Crystal record: Hg3Mg5S5Se3 (P3m1)

This crystal was modelled from Hg3Zn5S5Se3 (P3m1; itself made from ZnS by substitution) by replacing Zn by Mg.

r2SCAN: meta-GGA DFT (our DFT code), gave the structure
HSE06: hybrid DFT (VASP), at the r2SCAN geometry
PBEsol: plane-wave DFT (our DFT code), relaxed for itself

Computing times, on virtual CPUs of a shared Intel Xeon server
Method | k-points | One run
r2SCAN (our DFT code) | 7×7×1 | 2.4 min on 1 CPU
PBEsol (our DFT code) | 7×7×1 | 73 s on 1 CPU
rSCAN (VASP) | 7×7×1 | not given
sX-LDA (VASP) | 4×4×1 | not given
HSE06 (VASP) | 4×4×1 | not given
One run is the wall time to compute the 16-atom cell from scratch, at fixed geometry with those k-points, plus any analysis of its bands, orbitals and charges, which differs between methods.

Spin-orbit coupling is left out of the properties listed below, though the crystal holds Hg. The formation energy's elemental references include the S8 molecule.

The crystal is trigonal (P3m1). Its primitive cell in fractional coordinates:
a, b, c = 4.148, 4.148, 27.035 Å; α, β, γ = 90°, 90°, 120°
S 0.3333 0.6667 0.5955
S 0.6667 0.3333 0.2128
S 0.6667 0.3333 0.8412
S 0.6667 0.3333 0.4793
S 0.3333 0.6667 0.0974
Mg 0.6667 0.3333 0.7507
Mg 0.6667 0.3333 0.122
Mg 0 0 0.867
Mg 0.3333 0.6667 0.5045
Mg 0 0 0.6223
Se 0 0 0.9624
Se 0 0 0.3442
Se 0 0 0.7177
Hg 0.3333 0.6667 0.003
Hg 0 0 0.2456
Hg 0.6667 0.3333 0.3847

At 0 K, r2SCAN finds no imaginary vibration at the zone centre.

Band gap (eV): r2SCAN gives 0.64, HSE06 gives 1.15, PBEsol gives 0.29
Formation energy (eV/atom): r2SCAN gives −1.079, PBEsol gives −0.915
Volume per atom (Å³): r2SCAN gives 25.18, PBEsol gives 24.85
Bulk modulus (GPa): PBEsol gives 54
Harmonic-mean electron mass (m_e): r2SCAN gives 0.144
Harmonic-mean hole mass (m_e): r2SCAN gives 0.35

In r2SCAN the gap is direct; the valence edge is mainly Se p.